Relaxed structures: HfZr3O8

One point defect at a time was put into HfZr3O8: O vacancy (next to 2 Zr); Cu interstitial. The perfect cell has 24 atoms. Its lattice was held, and the atoms relaxed.

A neutral O vacancy (next to 2 Zr) in HfZr3O8 (I-42m), 24-atom cell, relaxed in PBE (Quantum ESPRESSO):
23
Lattice="3.6166 0 5.2712 -3.6166 0 5.2712 0 -7.2331 0" pbc="T T T"
Hf 0 -3.648 0.011
O 0 -1.798 0.992
O 0 -5.44 1.092
Zr -1.747 -5.419 2.673
Zr 1.747 -5.419 2.673
O 0 -1.786 3.675
O -1.802 -3.699 4.24
O 1.802 -3.699 4.24
O -1.767 -7.121 4.253
O 1.767 -7.121 4.253
Zr 0 -3.629 5.258
Hf 0 -0.033 5.309
O 0 -5.423 6.165
O 0 -1.83 6.325
O -1.858 -3.611 6.878
O 1.858 -3.611 6.878
O -1.787 -0.01 6.889
O 1.787 -0.01 6.889
Zr -1.815 -1.813 7.882
Zr 1.815 -1.813 7.882
O 0 -5.416 8.927
O 0 -1.793 8.947
Zr 0 -7.207 10.517

A neutral Cu interstitial in HfZr3O8 (I-42m), 24-atom cell, spin-polarized, relaxed in PBE (Quantum ESPRESSO):
25
Lattice="3.6166 0 5.2712 -3.6166 0 5.2712 0 -7.2331 0" pbc="T T T"
Hf 0 -3.617 0.055
O 0 -5.47 1.009
O 0 -1.763 1.009
Cu 0 0 2.775
O 0 -5.242 3.594
O 0 -1.992 3.594
O -1.886 -3.617 4.118
O 1.886 -3.617 4.118
O -1.689 0 4.387
O 1.689 0 4.387
Zr 0 -3.617 5.1
Hf 0 0 5.533
O 0 -5.339 6.319
O 0 -1.894 6.319
O -1.91 -3.617 6.668
O 1.91 -3.617 6.668
O -1.666 0 7.042
O 1.666 0 7.042
Zr -1.712 -5.282 7.876
Zr 1.712 -5.282 7.876
Zr -1.712 -1.951 7.876
Zr 1.712 -1.951 7.876
O 0 -5.574 8.985
O 0 -1.659 8.985
Zr 0 0 10.439
